Relaxed structures: ZrTiVN3

The amount of C in ZrTiVN3 was varied, by putting it in place of one N atom (next to 3 V and 3 Zr) in cells of 24 and 12 atoms. In each cell the atoms and the lattice relaxed.

ZrTiVN3 (P3m1), relaxed in r2SCAN (VASP):
{"group": "P3m1", "cell": {"a": 3.067, "c": 7.422}, "sites": [["N", "1a", 0, 0, 0.1877], ["N", "1b", "1/3", "2/3", 0.4971], ["N", "1c", "2/3", "1/3", 0.8176], ["Ti", "1a", 0, 0, 0.6522], ["V", "1c", "2/3", "1/3", 0.3404], ["Zr", "1b", "1/3", "2/3", 0.005]]}

C substituting for N (next to 3 V and 3 Zr) in ZrTiVN3 (P3m1), 8.33% C, relaxed in r2SCAN (VASP):
{"group": "P3m1", "cell": {"a": 6.144, "c": 7.445}, "sites": [["C", "1a", 0, 0, 0.1818], ["N", "1b", "1/3", "2/3", 0.8156], ["N", "1c", "2/3", "1/3", 0.4966], ["N", "3d", 0.167, 0.334, 0.4985], ["N", "3d", 0.3367, 0.1683, 0.8174], ["N", "3d", 0.5002, 0.0003, 0.1899], ["Ti", "1a", 0, 0, 0.655], ["Ti", "3d", 0.5002, 0.0004, 0.6515], ["V", "1b", "1/3", "2/3", 0.3315], ["V", "3d", 0.3082, 0.1541, 0.3419], ["Zr", "1c", "2/3", "1/3", 0.0114], ["Zr", "3d", 0.1666, 0.3332, 0.0036]]}

C substituting for N (next to 3 V and 3 Zr) in ZrTiVN3 (P3m1), 8.33% C, relaxed in PBEsol (VASP):
{"group": "P3m1", "cell": {"a": 6.089, "c": 7.398}, "sites": [["C", "1a", 0, 0, 0.1837], ["N", "1b", "1/3", "2/3", 0.8144], ["N", "1c", "2/3", "1/3", 0.4943], ["N", "3d", 0.167, 0.3339, 0.4973], ["N", "3d", 0.3361, 0.168, 0.8163], ["N", "3d", 0.5004, 0.0008, 0.192], ["Ti", "1a", 0, 0, 0.6555], ["Ti", "3d", 0.0001, 0.5, 0.6519], ["V", "1b", "1/3", "2/3", 0.3335], ["V", "3d", 0.3113, 0.1557, 0.3423], ["Zr", "1c", "2/3", "1/3", 0.0093], ["Zr", "3d", 0.1669, 0.3339, 0.0032]]}

C substituting for N (next to 3 V and 3 Zr) in ZrTiVN3 (P3m1), 16.7% C, relaxed in r2SCAN (VASP):
12
Lattice="3.0784 0 0 -1.5392 2.6659 0 0 0 14.8964" pbc="T T T"
Zr 0 0 0.046
C 1.539 0.889 1.422
V 0 1.777 2.501
N 0 0 3.755
Ti 1.539 0.889 4.881
N 0 1.777 6.112
Zr 0 0 7.485
N 1.539 0.889 8.833
V 0 1.777 10.008
N 0 0 11.136
Ti 1.539 0.889 12.255
N 0 1.777 13.496

C substituting for N (next to 3 V and 3 Zr) in ZrTiVN3 (P3m1), 16.7% C, relaxed in PBEsol (VASP):
12
Lattice="3.0521 0 0 -1.5261 2.6432 0 0 0 14.7947" pbc="T T T"
Zr 0 0 0.04
C 1.526 0.881 1.42
V 0 1.762 2.497
N 0 0 3.714
Ti 1.526 0.881 4.853
N 0 1.762 6.058
Zr 0 0 7.429
N 1.526 0.881 8.791
V 0 1.762 9.941
N 0 0 11.051
Ti 1.526 0.881 12.177
N 0 1.762 13.4
